Ga4C3 (R-3m)

The starting structure is that of Al4C3 (R3m), with Al replaced by Ga.

The geometry is from PBE (VASP, 520 eV cutoff) under symmetry constraints. Values from the machine-learned potential PET-OMAD-S follow a separate relaxation.

Computing times, on virtual CPUs of a shared server
Method | k-points | One run
PBE (VASP) | 12×12×12 | 3.5 min on 2 CPUs
PET-OMAD-S | n/a | under 1 s on 1 CPU
One run is the wall time to compute the 7-atom cell from scratch, at fixed geometry with those k-points, plus any analysis of its bands, orbitals and charges, which differs between methods.

The formation energy's elemental references include diamond-cubic C.

Trigonal, R-3m (No. 166, hexagonal axes), with a = 3.402 Å, c = 26.659 Å
C 6c (0, 0, 0.2807), 3b (0, 0, 1/2)
Ga 6c (0, 0, 0.2055), 6c (0, 0, 0.3740)

Ga has 4 C at 1.99 to 2.49 Å.

Method | Band gap (eV) | Formation energy (eV/atom) | Volume per atom (Å³) | Bulk modulus (GPa)
PBE | 0.16 | 0.501 | 12.72 | n/a
PET-OMAD-S | n/a | 0.509 | 12.35 | 140

At 0 K, PET-OMAD-S finds no imaginary vibration in a supercell of 28 atoms. In PBE it is unstable against its elements.